Relaxed structures: BaHfZn2

Films of BaHfZn2 with (110) faces were cut to different thicknesses. Each has the bulk's composition, and bare surfaces. Indices refer to the conventional cell of the ordered crystal (P4/mmm). The in-plane lattice was held at the bulk's, and all atoms relaxed.

The (110) surface of BaHfZn2 (P4/mmm), 5.0 Å film, relaxed in PBE (Quantum ESPRESSO):
8
Lattice="7.7825 0 0 0 4.9544 0 0 0 15.4856" pbc="T T F"
Ba 0 0 5.927
Zn 2.383 2.477 6.427
Zn 5.4 2.477 6.427
Hf 3.891 0 6.836
Hf 3.891 2.477 8.65
Zn 2.383 0 9.059
Zn 5.4 0 9.059
Ba 0 2.477 9.558

The (110) surface of BaHfZn2 (P4/mmm), 7.5 Å film, relaxed in PBE (Quantum ESPRESSO):
12
Lattice="7.7825 0 0 0 4.9544 0 0 0 17.9712" pbc="T T F"
Ba 0 0 5.817
Zn 2.503 2.477 6.532
Zn 5.28 2.477 6.532
Hf 3.891 0 6.864
Zn 2.134 0 8.986
Zn 5.649 0 8.986
Ba 0 2.477 8.986
Hf 3.891 2.477 8.986
Hf 3.891 0 11.107
Zn 2.503 2.477 11.439
Zn 5.28 2.477 11.439
Ba 0 0 12.155

The (110) surface of BaHfZn2 (P4/mmm), 9.9 Å film, relaxed in PBE (Quantum ESPRESSO):
16
Lattice="7.7825 0 0 0 4.9544 0 0 0 20.4568" pbc="T T F"
Ba 0 0 5.644
Zn 2.506 2.477 6.471
Zn 5.276 2.477 6.471
Hf 3.891 0 6.947
Ba 0 2.477 8.691
Hf 3.891 2.477 8.947
Zn 2.301 0 9.152
Zn 5.481 0 9.152
Zn 2.301 2.477 11.305
Zn 5.481 2.477 11.305
Hf 3.891 0 11.51
Ba 0 0 11.765
Hf 3.891 2.477 13.51
Zn 2.506 0 13.986
Zn 5.276 0 13.986
Ba 0 2.477 14.812
